Relaxed structures: Zn2WO4

Films of Zn2WO4 with (001) faces were cut to different thicknesses. Each has the bulk's composition, and bare surfaces. Indices refer to the conventional cell of the ordered crystal (C2/c). The in-plane lattice was held at the bulk's, and all atoms relaxed.

The (001) surface of Zn2WO4 (C2/c), 4.3 Å film, relaxed in r2SCAN:
14
Lattice="6.7397 0.0034 0 -2.0844 6.4093 0 0 0 17.0463" pbc="T T F"
O 2.048 3.17 7.043
O 4.058 1.53 7.269
Zn 4.028 3.656 7.351
O 0.053 5.967 7.497
O 0.13 1.432 7.647
W 2.358 1.388 7.669
Zn 1.467 4.553 8.409
Zn -1.297 4.962 8.638
W -0.103 1.718 9.377
O 2.125 1.673 9.399
O 0.117 3.548 9.55
Zn 2.882 5.862 9.695
O 4.936 1.579 9.777
O -1.878 6.345 10.003

The (001) surface of Zn2WO4 (C2/c), 4.3 Å film, relaxed in PBEsol:
14
Lattice="6.7127 0 0 -2.0793 6.3826 0 0 0 17.0463" pbc="T T F"
O 2.041 3.153 7.02
O 4.047 1.505 7.274
Zn 4.022 3.62 7.43
O 0.019 5.926 7.462
O 0.127 1.44 7.646
W 2.335 1.371 7.66
Zn 1.441 4.542 8.338
Zn -1.276 4.932 8.708
W -0.091 1.72 9.386
O 2.117 1.651 9.4
O 0.146 3.548 9.584
Zn 2.856 5.854 9.617
O 4.91 1.586 9.773
O -1.876 6.321 10.026

The (001) surface of Zn2WO4 (C2/c), 6.5 Å film, relaxed in r2SCAN:
21
Lattice="6.7397 0.0034 0 -2.0844 6.4093 0 0 0 19.2127" pbc="T T F"
Zn 3.92 3.969 6.911
O 2.032 3.274 7.135
O 4.291 1.968 7.313
O 0.466 6.214 7.348
Zn -1.453 5.677 7.484
W 2.627 1.613 7.783
O 0.465 1.229 7.875
Zn 1.475 4.721 8.613
O -0.033 3.475 9.308
O 2.446 1.831 9.531
W -0.016 1.752 9.606
O -1.413 5.795 9.682
O 5.08 1.238 9.905
Zn 2.278 5.827 10.599
O 0.63 1.456 11.337
W -1.15 5.69 11.43
Zn 2.547 1.906 11.729
O -0.972 3.999 11.9
O 0.546 6.324 11.865
O 3.826 5.745 12.077
Zn 3.751 3.735 12.302

The (001) surface of Zn2WO4 (C2/c), 6.5 Å film, relaxed in PBEsol:
21
Lattice="6.7127 0 0 -2.0793 6.3826 0 0 0 19.2127" pbc="T T F"
Zn 3.884 3.959 6.926
O 2.008 3.263 7.123
O 4.281 1.964 7.323
O 0.476 6.175 7.343
Zn -1.443 5.651 7.479
O 0.465 1.229 7.849
W 2.61 1.604 7.783
Zn 1.47 4.703 8.609
O -0.019 3.456 9.318
O 2.411 1.82 9.539
W 0.009 1.725 9.606
O -1.416 5.795 9.674
O 5.067 1.215 9.895
Zn 2.264 5.797 10.604
O 0.622 1.446 11.363
W -1.149 5.672 11.429
Zn 2.54 1.89 11.734
O -0.974 3.972 11.89
O 0.556 6.286 11.87
O 3.8 5.732 12.09
Zn 3.718 3.732 12.286

The (001) surface of Zn2WO4 (C2/c), 6.5 Å film, relaxed in HSE06:
21
Lattice="6.8015 -0.0037 0 -2.1103 6.4658 0 0 0 19.2127" pbc="T T F"
Zn 3.972 3.977 6.872
O 2.054 3.295 7.14
O 4.295 1.984 7.302
O 0.443 6.317 7.298
Zn -1.478 5.764 7.41
W 2.637 1.634 7.772
O 0.482 1.246 7.872
Zn 1.47 4.74 8.617
O -0.015 3.462 9.333
O 2.464 1.818 9.518
W 0.009 1.747 9.606
O -1.409 5.857 9.695
O 5.173 1.234 9.88
Zn 2.307 5.893 10.596
O 0.632 1.452 11.34
W -1.18 5.749 11.441
Zn 2.531 1.912 11.803
O -0.999 4.064 11.911
O 0.49 6.381 11.915
O 3.862 5.785 12.073
Zn 3.808 3.75 12.34

The (001) surface of Zn2WO4 (C2/c), 8.7 Å film, relaxed in r2SCAN:
28
Lattice="6.7397 0.0034 0 -2.0844 6.4093 0 0 0 21.3791" pbc="T T F"
O 1.771 3.245 6.929
O 4.162 1.931 7.236
Zn 4.797 3.683 7.153
O 0.235 6.373 7.242
W 2.437 1.752 7.677
Zn -1.649 5.794 7.859
O 0.257 1.345 7.995
Zn 1.459 4.835 8.2
O -0.039 3.658 9.343
O 2.326 2.044 9.45
W -0.053 1.946 9.746
O -1.716 6.131 9.931
O 4.98 1.543 10.05
Zn 2.483 5.835 10.087
Zn 3.227 2.031 11.292
O 0.729 6.322 11.329
O 0.686 1.731 11.448
W -0.977 5.916 11.633
O 3.384 5.821 11.929
O -0.991 4.204 12.036
Zn 4.251 3.03 13.179
O 0.797 0.107 13.384
Zn 0.619 2.067 13.52
W 3.272 6.113 13.702
O 5.475 1.492 14.137
O 1.547 5.934 14.143
Zn 0.912 4.183 14.226
O 3.939 4.62 14.45

The (001) surface of Zn2WO4 (C2/c), 8.7 Å film, relaxed in PBEsol:
28
Lattice="6.7127 0 0 -2.0793 6.3826 0 0 0 21.3791" pbc="T T F"
O 1.771 3.234 6.926
O 4.147 1.887 7.249
Zn 4.752 3.647 7.187
O 0.221 6.322 7.231
W 2.412 1.73 7.681
Zn -1.662 5.763 7.865
O 0.25 1.342 7.977
Zn 1.441 4.814 8.192
O -0.026 3.651 9.342
O 2.297 2.027 9.46
W -0.04 1.932 9.744
O -1.713 6.116 9.921
O 4.956 1.542 10.049
Zn 2.463 5.817 10.078
Zn 3.22 2.011 11.301
O 0.727 6.286 11.33
O 0.683 1.712 11.459
W -0.99 5.896 11.635
O 3.385 5.801 11.919
O -1.004 4.177 12.038
Zn 4.242 3.014 13.187
O 0.799 0.104 13.402
Zn 0.632 2.065 13.515
W 3.271 6.099 13.698
O 5.461 1.507 14.148
O 1.536 5.941 14.13
Zn 0.931 4.181 14.192
O 3.912 4.594 14.453

The (001) surface of Zn2WO4 (C2/c), 8.7 Å film, relaxed in HSE06:
28
Lattice="6.8015 -0.0037 0 -2.1103 6.4658 0 0 0 21.3791" pbc="T T F"
O 1.763 3.242 6.916
Zn 4.799 3.718 7.071
O 4.15 1.961 7.194
O 0.221 6.447 7.23
W 2.442 1.761 7.658
Zn -1.657 5.844 7.843
O 0.275 1.341 8
Zn 1.471 4.848 8.188
O 2.362 2.05 9.423
O -0.035 3.634 9.352
W -0.054 1.934 9.742
O -1.737 6.191 9.943
O 5.048 1.536 10.039
Zn 2.492 5.875 10.103
Zn 3.262 2.051 11.277
O 0.706 6.389 11.341
O 0.69 1.738 11.436
W -0.994 5.995 11.637
O -1.013 4.295 12.028
O 3.391 5.876 11.956
Zn 4.282 3.078 13.191
O 0.788 0.122 13.379
Zn 0.609 2.085 13.536
W 3.312 6.165 13.721
O 5.533 1.478 14.15
O 1.604 5.965 14.185
Zn 0.955 4.208 14.308
O 3.99 4.683 14.463

The (001) surface of Zn2WO4 (C2/c), 10.8 Å film, relaxed in r2SCAN:
35
Lattice="6.7397 0.0034 0 -2.0844 6.4093 0 0 0 23.5455" pbc="T T F"
O 2.112 2.601 6.417
Zn 3.415 3.951 6.88
O 4.211 1.265 7.411
O 0.134 5.798 7.421
W 2.504 1.235 7.553
O 0.241 1.04 7.882
Zn 4.923 5.423 7.878
Zn 1.23 4.811 8.849
O 2.224 1.897 9.234
O -0.156 3.455 9.163
W -0.072 1.729 9.565
O 4.998 1.324 10.001
O -1.623 6.057 10.003
Zn 2.553 5.673 10.578
Zn 3.206 2.118 10.917
O 0.67 1.75 11.341
O 2.849 0.078 11.482
W -0.947 6.061 11.773
O -0.822 4.302 12.064
O 3.653 5.859 12.205
Zn 4.089 3.334 12.629
Zn 0.507 2.853 12.968
O 0.932 0.296 13.542
O 5.399 1.876 13.545
W 5.528 0.162 13.981
O 3.994 4.337 14.311
O 1.776 6.117 14.382
Zn 0.916 4.379 14.697
O 6.279 0.078 15.664
Zn 1.478 0.678 15.668
W 4.711 4.275 15.992
O 5.211 2.643 16.134
O -0.362 5.115 16.124
Zn 2.411 2.567 16.665
O 3.29 4.224 17.128

The (001) surface of Zn2WO4 (C2/c), 10.8 Å film, relaxed in PBEsol:
35
Lattice="6.7127 0 0 -2.0793 6.3826 0 0 0 23.5455" pbc="T T F"
O 2.1 2.585 6.402
Zn 3.395 3.921 6.926
O 4.192 1.262 7.448
O 0.131 5.759 7.402
W 2.476 1.226 7.556
O 0.239 1.035 7.87
Zn 4.91 5.375 7.922
Zn 1.247 4.8 8.827
O 2.19 1.899 9.242
O -0.149 3.456 9.163
W -0.061 1.724 9.561
O 4.973 1.327 10.005
O -1.62 6.032 9.995
Zn 2.535 5.654 10.583
Zn 3.194 2.11 10.911
O 0.672 1.736 11.348
O 2.848 0.075 11.481
W -0.952 6.04 11.773
O -0.817 4.274 12.065
O 3.643 5.829 12.198
Zn 4.068 3.315 12.635
Zn 0.495 2.843 12.963
O 5.364 1.866 13.54
O 0.928 0.295 13.551
W 5.507 0.147 13.985
O 3.958 4.334 14.304
O 1.753 6.077 14.382
Zn 0.907 4.332 14.718
Zn 1.495 0.672 15.624
O 6.255 0.074 15.676
W 4.687 4.272 15.99
O 5.184 2.629 16.098
O -0.35 5.096 16.143
Zn 2.409 2.563 16.62
O 3.278 4.208 17.143

The (001) surface of Zn2WO4 (C2/c), 10.8 Å film, relaxed in HSE06 (doubtful: this method may have relaxed the cell to another structure than the given one):
35
Lattice="6.8015 -0.0037 0 -2.1103 6.4658 0 0 0 23.5455" pbc="T T F"
O 2.117 2.533 6.345
Zn 3.393 3.936 6.617
O 4.21 1.212 7.349
O 0.087 5.843 7.331
Zn 4.885 5.551 7.448
W 2.515 1.203 7.514
O 0.243 1.013 7.854
Zn 1.15 4.836 8.869
O -0.12 3.387 9.145
O 2.257 1.854 9.189
W -0.062 1.674 9.565
O 5.068 1.31 9.979
O -1.637 6.147 10.03
Zn 2.557 5.735 10.573
Zn 3.2 2.124 10.917
O 0.682 1.77 11.332
O 2.849 0.079 11.492
W -0.966 6.116 11.773
O -0.845 4.363 12.053
O 3.677 5.896 12.213
Zn 4.121 3.392 12.629
Zn 0.488 2.885 12.973
O 0.908 0.279 13.516
O 5.473 1.868 13.566
W 5.648 0.167 13.98
O 4.085 4.372 14.357
O 1.892 6.157 14.401
Zn 0.907 4.501 14.677
O 6.372 0.082 15.691
W 4.784 4.329 16.032
Zn 1.384 0.729 16.097
O 5.301 2.714 16.197
O -0.38 5.2 16.214
Zn 2.457 2.647 16.928
O 3.396 4.295 17.2
